Relaxed structures: Ag3PSe4

Biaxial strain was applied to Ag3PSe4 in the (001) plane. Positive strain is tensile. The atoms and the rest of the lattice relaxed, so that the only stress is the imposed one.

Ag3PSe4 (Pmn21), -3% biaxial strain in the (001) plane, relaxed in r2SCAN (VASP):
{"group": "Pmn2_1", "cell": {"a": 7.714, "b": 7.116, "c": 6.893}, "sites": [["Ag", "2a", 0, 0.8553, 0.9605], ["Ag", "4b", 0.2041, 0.7232, 0.5802], ["P", "2a", 0, 0.2034, 0.5339], ["Se", "2a", 0, 0.2053, 0.8559], ["Se", "2a", 0, 0.9314, 0.3763], ["Se", "4b", 0.2307, 0.3664, 0.4378]]}

Ag3PSe4 (Pmn21), -3% biaxial strain in the (001) plane, relaxed in PBEsol (VASP):
{"group": "Pmn2_1", "cell": {"a": 7.606, "b": 7.05, "c": 6.75}, "sites": [["Ag", "2a", 0, 0.8537, 0.9523], ["Ag", "4b", 0.2008, 0.7234, 0.5794], ["P", "2a", 0, 0.2016, 0.5363], ["Se", "2a", 0, 0.2068, 0.869], ["Se", "2a", 0, 0.9294, 0.3673], ["Se", "4b", 0.2339, 0.3697, 0.4394]]}

Ag3PSe4 (Pmn21), -3% biaxial strain in the (001) plane, relaxed in HSE06 (VASP) (doubtful: this method may have relaxed the cell to another structure than the given one):
{"group": "Pmn2_1", "cell": {"a": 7.903, "b": 6.998, "c": 7.076}, "sites": [["Ag", "2a", 0, 0.871, 0.0199], ["Ag", "4b", 0.2358, 0.6975, 0.5632], ["P", "2a", 0, 0.1879, 0.5264], ["Se", "2a", 0, 0.2024, 0.8377], ["Se", "2a", 0, 0.8995, 0.4005], ["Se", "4b", 0.229, 0.3399, 0.4258]]}

Ag3PSe4 (Pmn21), -1.5% biaxial strain in the (001) plane, relaxed in r2SCAN (VASP):
{"group": "Pmn2_1", "cell": {"a": 7.833, "b": 7.227, "c": 6.776}, "sites": [["Ag", "2a", 0, 0.8455, 0.9521], ["Ag", "4b", 0.2042, 0.7219, 0.5747], ["P", "2a", 0, 0.2024, 0.537], ["Se", "2a", 0, 0.1971, 0.8651], ["Se", "2a", 0, 0.9339, 0.3768], ["Se", "4b", 0.2277, 0.3647, 0.4411]]}

Ag3PSe4 (Pmn21), -1.5% biaxial strain in the (001) plane, relaxed in PBEsol (VASP):
{"group": "Pmn2_1", "cell": {"a": 7.723, "b": 7.159, "c": 6.639}, "sites": [["Ag", "2a", 0, 0.8442, 0.9454], ["Ag", "4b", 0.2007, 0.7207, 0.5735], ["P", "2a", 0, 0.2007, 0.5393], ["Se", "2a", 0, 0.1971, 0.8775], ["Se", "2a", 0, 0.9313, 0.3683], ["Se", "4b", 0.2312, 0.3678, 0.4426]]}

Ag3PSe4 (Pmn21), -1.5% biaxial strain in the (001) plane, relaxed in HSE06 (VASP) (doubtful: this method may have relaxed the cell to another structure than the given one):
{"group": "Pmn2_1", "cell": {"a": 8.025, "b": 7.106, "c": 6.972}, "sites": [["Ag", "2a", 0, 0.8634, 0.0155], ["Ag", "4b", 0.2347, 0.6955, 0.5573], ["P", "2a", 0, 0.1874, 0.5286], ["Se", "2a", 0, 0.1973, 0.8455], ["Se", "2a", 0, 0.902, 0.4029], ["Se", "4b", 0.226, 0.3386, 0.4278]]}

Ag3PSe4 (Pmn21), +1.5% biaxial strain in the (001) plane, relaxed in r2SCAN (VASP):
{"group": "Pmn2_1", "cell": {"a": 8.072, "b": 7.447, "c": 6.582}, "sites": [["Ag", "2a", 0, 0.8315, 0.9427], ["Ag", "4b", 0.2057, 0.7208, 0.5652], ["P", "2a", 0, 0.2002, 0.5407], ["Se", "2a", 0, 0.1828, 0.878], ["Se", "2a", 0, 0.9363, 0.3784], ["Se", "4b", 0.2227, 0.3607, 0.4462]]}

Ag3PSe4 (Pmn21), +1.5% biaxial strain in the (001) plane, relaxed in PBEsol (VASP):
{"group": "Pmn2_1", "cell": {"a": 7.959, "b": 7.377, "c": 6.451}, "sites": [["Ag", "2a", 0, 0.8295, 0.9369], ["Ag", "4b", 0.2037, 0.7187, 0.5636], ["P", "2a", 0, 0.1989, 0.5427], ["Se", "2a", 0, 0.1801, 0.8897], ["Se", "2a", 0, 0.9327, 0.3709], ["Se", "4b", 0.2264, 0.3641, 0.4476]]}

Ag3PSe4 (Pmn21), +1.5% biaxial strain in the (001) plane, relaxed in HSE06 (VASP) (doubtful: this method may have relaxed the cell to another structure than the given one):
{"group": "Pmn2_1", "cell": {"a": 8.269, "b": 7.322, "c": 6.789}, "sites": [["Ag", "2a", 0, 0.8533, 0.0071], ["Ag", "4b", 0.2339, 0.6938, 0.5472], ["P", "2a", 0, 0.187, 0.5316], ["Se", "2a", 0, 0.1895, 0.8584], ["Se", "2a", 0, 0.9066, 0.4073], ["Se", "4b", 0.2208, 0.3367, 0.4319]]}

Ag3PSe4 (Pmn21), +3% biaxial strain in the (001) plane, relaxed in r2SCAN (VASP):
{"group": "Pmn2_1", "cell": {"a": 8.191, "b": 7.557, "c": 6.501}, "sites": [["Ag", "2a", 0, 0.827, 0.9392], ["Ag", "4b", 0.2079, 0.7233, 0.5625], ["P", "2a", 0, 0.1989, 0.541], ["Se", "2a", 0, 0.177, 0.882], ["Se", "2a", 0, 0.9365, 0.3791], ["Se", "4b", 0.2204, 0.3585, 0.4481]]}

Ag3PSe4 (Pmn21), +3% biaxial strain in the (001) plane, relaxed in PBEsol (VASP):
{"group": "Pmn2_1", "cell": {"a": 8.076, "b": 7.486, "c": 6.37}, "sites": [["Ag", "2a", 0, 0.8244, 0.9337], ["Ag", "4b", 0.2066, 0.7199, 0.5603], ["P", "2a", 0, 0.1977, 0.5429], ["Se", "2a", 0, 0.1732, 0.8936], ["Se", "2a", 0, 0.9323, 0.3721], ["Se", "4b", 0.2244, 0.3621, 0.4499]]}

Ag3PSe4 (Pmn21), +3% biaxial strain in the (001) plane, relaxed in HSE06 (VASP) (doubtful: this method may have relaxed the cell to another structure than the given one):
{"group": "Pmn2_1", "cell": {"a": 8.392, "b": 7.431, "c": 6.712}, "sites": [["Ag", "2a", 0, 0.8524, 0.0055], ["Ag", "4b", 0.2343, 0.694, 0.5429], ["P", "2a", 0, 0.1869, 0.5319], ["Se", "2a", 0, 0.1874, 0.8628], ["Se", "2a", 0, 0.9081, 0.4098], ["Se", "4b", 0.2185, 0.3353, 0.4334]]}

Ag3PSe4 (Pmn21), +3% biaxial strain in the (001) plane, other dimensions held, relaxed in r2SCAN (VASP):
{"group": "Pmn2_1", "cell": {"a": 8.191, "b": 7.557, "c": 6.672}, "sites": [["Ag", "2a", 0, 0.8325, 0.9444], ["Ag", "4b", 0.2119, 0.7214, 0.5657], ["P", "2a", 0, 0.1958, 0.5391], ["Se", "2a", 0, 0.1807, 0.8733], ["Se", "2a", 0, 0.9318, 0.3851], ["Se", "4b", 0.2206, 0.3548, 0.4446]]}

Ag3PSe4 (Pmn21), +3% biaxial strain in the (001) plane, other dimensions held, relaxed in PBEsol (VASP):
{"group": "Pmn2_1", "cell": {"a": 8.076, "b": 7.486, "c": 6.541}, "sites": [["Ag", "2a", 0, 0.8301, 0.9395], ["Ag", "4b", 0.2096, 0.7177, 0.5638], ["P", "2a", 0, 0.1943, 0.541], ["Se", "2a", 0, 0.1778, 0.8847], ["Se", "2a", 0, 0.9273, 0.3783], ["Se", "4b", 0.2245, 0.3583, 0.4458]]}
